Computed properties of Ce2NOCl (P3m1)

Ce2NOCl was modelled from Ac2NOCl (P3m1) by replacing Ac by Ce.

We optimised the atoms and lattice with plane-wave PBEsol in our DFT code, keeping the symmetry. We then ran PBEsol+U (VASP; U = 4.5 eV on Ce f) on the result. For comparison we relaxed it with the machine-learned potential SevenNet-l3i5.

Computing times, on virtual CPUs of a shared AMD EPYC server
Method | k-points | One run
PBEsol (our DFT code) | 9×9×5 | 2 min on 1 CPU
PBEsol+U (VASP) | 9×9×5 | not given
SevenNet-l3i5 | n/a | under 1 s on 1 CPU
One run is the wall time to compute the 5-atom cell from scratch, at fixed geometry with those k-points, plus any analysis of its bands, orbitals and charges, which differs between methods.

Bulk Ce2NOCl was computed with parallel spins. At its relaxed geometry under PBEsol, the lower of two antiparallel starts ends within 15 meV per magnetic atom, so the true order is left open.

data_Ce2NOCl
_symmetry_space_group_name_H-M 'P3m1'
_symmetry_Int_Tables_number 156
_cell_length_a 3.923
_cell_length_b 3.923
_cell_length_c 6.987
_cell_angle_alpha 90
_cell_angle_beta 90
_cell_angle_gamma 120
loop_
_atom_site_label
_atom_site_fract_x
_atom_site_fract_y
_atom_site_fract_z
N1 0.3333 0.6667 0.0734
O1 0 0 0.338
Cl1 0.6667 0.3333 0.6953
Ce1 0 0 0.9982
Ce2 0.3333 0.6667 0.3951

At 0 K, PBEsol finds no imaginary vibration at the zone centre.

Property | PBEsol | PBEsol+U | SevenNet-l3i5
Band gap (eV) | 0.00 | 0.97 | n/a
Formation energy (eV/atom) | −2.393 | n/a | −2.400
Spin moment per atom (μB) | 0.40 | 0.40 | n/a
Volume per atom (Å³) | 18.63 | n/a | 19.61
Bulk modulus (GPa) | 74 | n/a | 73

It has no band gap in PBEsol, and the states at the Fermi level are mainly Ce f. r2SCAN in our DFT code has no result, as its electronic state failed the program's own checks. The hybrid HSE06 in the program VASP has no result, as it failed a test of convergence.